Relaxed structures: SnSiO4

Shear strain was applied to SnSiO4 between [001] and [010]. The strain is the decrease of the right angle between them, in hundredths of a radian. Indices refer to the conventional cell of the ordered crystal (Cmmm). On the tetragonal axes of the simpler crystal in which Si and Sn aren't told apart, [001] is of the type <001> and [010] is of the type <110>. Only the atoms relaxed in the strained cells.

SnSiO4 (Cmmm), relaxed in rev-vdW-DF2 (CP2K):
{"group": "Cmmm", "cell": {"a": 6.296, "b": 6.495, "c": 3.009}, "sites": [["O", "4h", 0.2195, 0, 0.5], ["O", "4i", 0, 0.324, 0], ["Si", "2c", 0, 0.5, 0.5], ["Sn", "2a", 0, 0, 0]]}

SnSiO4 (Cmmm), +2.25% shear strain between [001] and [010], relaxed in r2SCAN (our DFT code):
{"group": "C2/m", "cell": {"a": 6.423, "b": 6.251, "c": 2.945, "beta": 91.29}, "sites": [["O", "4h", 0, 0.2195, 0.5], ["O", "4i", 0.1776, 0.5, 0.0005], ["Si", "2d", 0, 0.5, 0.5], ["Sn", "2a", 0, 0, 0]]}

SnSiO4 (Cmmm), +2.25% shear strain between [001] and [010], relaxed in PBEsol (VASP):
{"group": "C2/m", "cell": {"a": 6.438, "b": 6.274, "c": 2.958, "beta": 91.29}, "sites": [["O", "4h", 0, 0.2194, 0.5], ["O", "4i", 0.177, 0.5, 0.0012], ["Si", "2d", 0, 0.5, 0.5], ["Sn", "2a", 0, 0, 0]]}

SnSiO4 (Cmmm), +2.25% shear strain between [001] and [010], relaxed in LDA (our DFT code):
{"group": "C2/m", "cell": {"a": 6.373, "b": 6.218, "c": 2.932, "beta": 91.29}, "sites": [["O", "4h", 0, 0.2197, 0.5], ["O", "4i", 0.1773, 0.5, 0.0013], ["Si", "2d", 0, 0.5, 0.5], ["Sn", "2a", 0, 0, 0]]}

SnSiO4 (Cmmm), +2.25% shear strain between [001] and [010], relaxed in rev-vdW-DF2 (CP2K):
{"group": "C2/m", "cell": {"a": 6.497, "b": 6.294, "c": 3.01, "beta": 91.29}, "sites": [["O", "4h", 0, 0.2195, 0.5], ["O", "4i", 0.176, 0.5, 0.9997], ["Si", "2d", 0, 0.5, 0.5], ["Sn", "2a", 0, 0, 0]]}

SnSiO4 (Cmmm), +4.5% shear strain between [001] and [010], relaxed in LDA (our DFT code):
{"group": "C2/m", "cell": {"a": 6.374, "b": 6.218, "c": 2.932, "beta": 92.58}, "sites": [["O", "4h", 0, 0.2197, 0.5], ["O", "4i", 0.1774, 0.5, 0.0027], ["Si", "2d", 0, 0.5, 0.5], ["Sn", "2a", 0, 0, 0]]}

SnSiO4 (Cmmm), +4.5% shear strain between [001] and [010], relaxed in rev-vdW-DF2 (CP2K):
{"group": "C2/m", "cell": {"a": 6.498, "b": 6.294, "c": 3.01, "beta": 92.58}, "sites": [["O", "4h", 0, 0.2194, 0.5], ["O", "4i", 0.1762, 0.5, 0.9995], ["Si", "2d", 0, 0.5, 0.5], ["Sn", "2a", 0, 0, 0]]}

SnSiO4 (Cmmm), +6.75% shear strain between [001] and [010], relaxed in r2SCAN (our DFT code):
{"group": "C2/m", "cell": {"a": 6.426, "b": 6.251, "c": 2.946, "beta": 93.87}, "sites": [["O", "4h", 0, 0.2195, 0.5], ["O", "4i", 0.178, 0.5, 0.0017], ["Si", "2d", 0, 0.5, 0.5], ["Sn", "2a", 0, 0, 0]]}

SnSiO4 (Cmmm), +6.75% shear strain between [001] and [010], relaxed in PBEsol (VASP):
{"group": "C2/m", "cell": {"a": 6.441, "b": 6.274, "c": 2.959, "beta": 93.87}, "sites": [["O", "4h", 0, 0.2194, 0.5], ["O", "4i", 0.1774, 0.5, 0.0037], ["Si", "2d", 0, 0.5, 0.5], ["Sn", "2a", 0, 0, 0]]}

SnSiO4 (Cmmm), +6.75% shear strain between [001] and [010], relaxed in LDA (our DFT code):
{"group": "C2/m", "cell": {"a": 6.376, "b": 6.218, "c": 2.933, "beta": 93.87}, "sites": [["O", "4h", 0, 0.2197, 0.5], ["O", "4i", 0.1776, 0.5, 0.0042], ["Si", "2d", 0, 0.5, 0.5], ["Sn", "2a", 0, 0, 0]]}

SnSiO4 (Cmmm), +6.75% shear strain between [001] and [010], relaxed in r2SCAN+D3(BJ) (our DFT code):
{"group": "C2/m", "cell": {"a": 6.408, "b": 6.237, "c": 2.941, "beta": 93.87}, "sites": [["O", "4h", 0, 0.2197, 0.5], ["O", "4i", 0.1781, 0.5, 0.0025], ["Si", "2d", 0, 0.5, 0.5], ["Sn", "2a", 0, 0, 0]]}

SnSiO4 (Cmmm), +6.75% shear strain between [001] and [010], relaxed in rev-vdW-DF2 (CP2K):
{"group": "C2/m", "cell": {"a": 6.5, "b": 6.294, "c": 3.011, "beta": 93.87}, "sites": [["O", "4h", 0, 0.2195, 0.5], ["O", "4i", 0.1764, 0.5, 0.9996], ["Si", "2d", 0, 0.5, 0.5], ["Sn", "2a", 0, 0, 0]]}
